Relaxed structures: GaAlN2

The amount of Ge in GaAlN2 was varied, by putting it in place of one Ga atom (site 2 of 3) in cells of 36 and 24 atoms. In each cell the atoms and the lattice relaxed.

Ge substituting for Ga (site 2 of 3) in GaAlN2 (P3m1), 11.1% Ge, relaxed in PBEsol (VASP):
{"group": "P31m", "cell": {"a": 5.46, "c": 15.359}, "sites": [["Al", "1a", 0, 0, 0.8382], ["Al", "2b", "1/3", "2/3", 0.8378], ["Al", "3c", 0, 0.6643, 0.3313], ["Al", "3c", 0, 0.6665, 0.9994], ["Ga", "1a", 0, 0, 0.1645], ["Ga", "2b", "1/3", "2/3", 0.1649], ["Ga", "2b", "1/3", "2/3", 0.4975], ["Ga", "3c", 0, 0.6672, 0.6718], ["Ge", "1a", 0, 0, 0.4988], ["N", "1a", 0, 0, 0.0368], ["N", "1a", 0, 0, 0.3729], ["N", "1a", 0, 0, 0.7141], ["N", "2b", "1/3", "2/3", 0.037], ["N", "2b", "1/3", "2/3", 0.37], ["N", "2b", "1/3", "2/3", 0.7134], ["N", "3c", 0, 0.6665, 0.8756], ["N", "3c", 0, 0.6674, 0.2084], ["N", "3c", 0, 0.673, 0.5414]]}

Ge substituting for Ga (site 2 of 3) in GaAlN2 (P3m1), 16.7% Ge, relaxed in PBEsol (VASP):
24
Lattice="0 1.5795 -2.7358 0 1.5795 2.7358 30.7505 0 0" pbc="T T T"
N 3.14 1.58 -0.912
Al 5.026 1.58 -0.912
N 8.361 1.58 -0.912
Ga 10.403 1.58 -0.912
N 13.526 1.58 -0.912
Al 15.431 1.58 -0.912
N 18.611 1.58 -0.912
Al 20.514 1.58 -0.912
N 23.693 1.58 -0.912
Ga 25.649 1.58 -0.912
N 28.788 1.58 -0.912
Al 30.682 1.58 -0.912
N 0.513 0 0
Ga 2.469 0 0
N 5.64 0 0
Ge 7.648 0 0
N 11.049 0 0
Al 12.959 0 0
N 15.994 0 0
Ga 17.963 0 0
N 21.083 0 0
Ga 23.048 0 0
N 26.304 0 0
Al 28.2 0 0
